Computed properties of Pt2OCl2 (I41/amd)

This crystal was derived from Pd2OCl2 (I41/amd) by replacing Pd by Pt.

How was it computed?
The geometry is from r2SCAN (VASP, 520 eV cutoff) under symmetry constraints. Values from the hybrid HSE06 (VASP), PBEsol (VASP) and the machine-learned potential MACE-MPA-0 follow a separate relaxation.

Computing times, on virtual CPUs of a shared Intel Xeon server
Method | k-points | One run
r2SCAN (VASP) | 5×5×5 | not given
r2SCAN (GPAW) | 5×5×5 | 24 min on 8 CPUs
PBEsol (VASP) | 5×5×5 | not given
LAK (VASP) | 5×5×5 | not given
HSE06 (VASP) | 3×3×3 | not given
MACE-MPA-0 | n/a | under 1 s on 1 CPU
One run is the wall time to compute the 10-atom cell from scratch, at fixed geometry with those k-points, plus any analysis of its bands, orbitals and charges, which differs between methods. Semilocal runs correct the energies, forces and stresses of HSE06 (VASP) for a coarse k-mesh, and a single run's time leaves them out.

Spin-orbit coupling is left out of the properties listed below, though the crystal holds Pt. The HSE06 k-mesh is coarse, which can put its gap about 0.05 eV off.

Where are the atoms?
The crystal is tetragonal (I41/amd). Its primitive cell in POSCAR format:
Pt2OCl2
1.0
-3.2621 3.2621 4.8984
3.2621 -3.2621 4.8984
3.2621 3.2621 -4.8984
O Cl Pt
2 4 4
Direct
0.25 0.75 0.5
0.5 0.5 0
0.793 0.793 0
0.957 0.457 0.5
0.543 0.043 0.5
0.207 0.207 0
0.375 0.625 0.75
0.375 0.125 0.75
0.875 0.625 0.25
0.375 0.625 0.25

Pt has 2 Cl at 2.32 and 2 O at 2.04 Å.

What is known of its stability?
At 0 K, MACE-MPA-0 finds almost no stiffness against one strain.

What does the calculation predict?
Property | Method and value
Band gap (eV) | r2SCAN gives 1.36, HSE06 gives 2.74, PBEsol gives 1.01
Formation energy (eV/atom) | r2SCAN gives −0.435, HSE06 gives −0.476, PBEsol gives −0.304, MACE-MPA-0 gives −0.318
Volume per atom (Å³) | r2SCAN gives 20.85, HSE06 gives 20.91, PBEsol gives 20.43, MACE-MPA-0 gives 21.87
Harmonic-mean electron mass (m_e) | r2SCAN gives 1.774, HSE06 gives 1.275, PBEsol gives 1.819
Harmonic-mean hole mass (m_e) | r2SCAN gives 1.61, HSE06 gives 1.50, PBEsol gives 1.54

In r2SCAN the gap is indirect; the valence edge is mainly Pt d and Cl p; the conduction edge is mainly Pt d.